Relaxed structures: W2MoGe2Si4

In W2MoGe2Si4, a fraction x of the Mo atoms was replaced by Nb. Every composition used one cell of 18 atoms with 2 of these sites, and the atoms and the lattice relaxed.

W2MoGe2Si4 (Fmm2), relaxed in rSCAN (VASP):
{"group": "Fmm2", "cell": {"a": 4.596, "b": 7.928, "c": 13.774}, "sites": [["Ge", "8c", 0, 0.1657, 0.8332], ["Mo", "4a", 0, 0, 0.6645], ["Si", "8c", 0, 0.1624, 0.1648], ["Si", "8c", 0, 0.1627, 0.502], ["W", "4a", 0, 0, 0.0024], ["W", "4a", 0, 0, 0.3331]]}

W4NbMoGe4Si8 (Amm2), relaxed in PBEsol (VASP):
{"group": "Amm2", "cell": {"a": 4.59, "b": 7.996, "c": 13.768}, "sites": [["Ge", "4d", 0, 0.1662, 0.1672], ["Ge", "4e", 0.5, 0.1668, 0.6662], ["Mo", "2a", 0, 0, 0.3354], ["Nb", "2b", 0.5, 0, 0.8344], ["Si", "4d", 0, 0.1633, 0.4981], ["Si", "4d", 0, 0.1648, 0.835], ["Si", "4e", 0.5, 0.1629, 0.3351], ["Si", "4e", 0.5, 0.1645, 0.9992], ["W", "2a", 0, 0, 0.6659], ["W", "2a", 0, 0, 0.9985], ["W", "2b", 0.5, 0, 0.1661], ["W", "2b", 0.5, 0, 0.4981]]}

W4NbMoGe4Si8 (Amm2), relaxed in rSCAN (VASP):
{"group": "Amm2", "cell": {"a": 4.607, "b": 7.99, "c": 13.82}, "sites": [["Ge", "4d", 0, 0.166, 0.167], ["Ge", "4e", 0.5, 0.1667, 0.6659], ["Mo", "2a", 0, 0, 0.3355], ["Nb", "2b", 0.5, 0, 0.8345], ["Si", "4d", 0, 0.1629, 0.4981], ["Si", "4d", 0, 0.1646, 0.8352], ["Si", "4e", 0.5, 0.162, 0.3352], ["Si", "4e", 0.5, 0.1641, 0.9994], ["W", "2a", 0, 0, 0.6657], ["W", "2a", 0, 0, 0.9985], ["W", "2b", 0.5, 0, 0.166], ["W", "2b", 0.5, 0, 0.4981]]}

W2NbGe2Si4 (Fmm2), relaxed in rSCAN (VASP):
{"group": "Fmm2", "cell": {"a": 4.629, "b": 8.037, "c": 13.87}, "sites": [["Ge", "8c", 0, 0.1666, 0.166], ["Nb", "4a", 0, 0, 0.3346], ["Si", "8c", 0, 0.1637, 0.8352], ["Si", "8c", 0, 0.1639, 0.4996], ["W", "4a", 0, 0, 0.6651], ["W", "4a", 0, 0, 0.9987]]}
